Relaxed structures: YScTa2O8

A uniaxial stress strained YScTa2O8 along [010]. Positive strain is tensile. Indices refer to the conventional cell of the ordered crystal (P2). The atoms and the rest of the lattice relaxed, so that the only stress is the imposed one.

YScTa2O8 (P2), -1% uniaxial strain along [010], relaxed in PBEsol (GPAW):
{"group": "P2", "cell": {"a": 4.976, "b": 5.589, "c": 5.175, "beta": 93.78}, "sites": [["O", "2e", 0.2049, 0.0913, 0.2064], ["O", "2e", 0.2322, 0.9055, 0.709], ["O", "2e", 0.2596, 0.4017, 0.642], ["O", "2e", 0.2618, 0.61, 0.1618], ["Sc", "1d", 0.5, 0.6934, 0.5], ["Ta", "1a", 0, 0.8147, 0], ["Ta", "1b", 0, 0.1833, 0.5], ["Y", "1c", 0.5, 0.2916, 0]]}

YScTa2O8 (P2), +1% uniaxial strain along [010], relaxed in PBEsol (GPAW):
{"group": "P2", "cell": {"a": 4.935, "b": 5.702, "c": 5.171, "beta": 93.07}, "sites": [["O", "2e", 0.2036, 0.0947, 0.199], ["O", "2e", 0.2289, 0.9002, 0.7005], ["O", "2e", 0.2598, 0.3949, 0.6391], ["O", "2e", 0.2625, 0.6167, 0.1602], ["Sc", "1d", 0.5, 0.688, 0.5], ["Ta", "1a", 0, 0.8187, 0], ["Ta", "1b", 0, 0.1786, 0.5], ["Y", "1c", 0.5, 0.3017, 0]]}

YScTa2O8 (P2), +2% uniaxial strain along [010], relaxed in PBEsol (GPAW):
{"group": "P2", "cell": {"a": 4.914, "b": 5.758, "c": 5.168, "beta": 92.75}, "sites": [["O", "2e", 0.2036, 0.0956, 0.1961], ["O", "2e", 0.2278, 0.8983, 0.6972], ["O", "2e", 0.2597, 0.3921, 0.638], ["O", "2e", 0.2626, 0.6194, 0.1596], ["Sc", "1d", 0.5, 0.6861, 0.5], ["Ta", "1a", 0, 0.8204, 0], ["Ta", "1b", 0, 0.1767, 0.5], ["Y", "1c", 0.5, 0.306, 0]]}

YScTa2O8 (P2), +2% uniaxial strain along [010], other dimensions held, relaxed in PBEsol (GPAW):
{"group": "P2", "cell": {"a": 4.956, "b": 5.758, "c": 5.174, "beta": 93.41}, "sites": [["O", "2e", 0.2024, 0.0965, 0.1973], ["O", "2e", 0.2264, 0.8982, 0.6986], ["O", "2e", 0.2602, 0.392, 0.6372], ["O", "2e", 0.2632, 0.6195, 0.1587], ["Sc", "1d", 0.5, 0.6867, 0.5], ["Ta", "1a", 0, 0.8209, 0], ["Ta", "1b", 0, 0.1765, 0.5], ["Y", "1c", 0.5, 0.3036, 0]]}
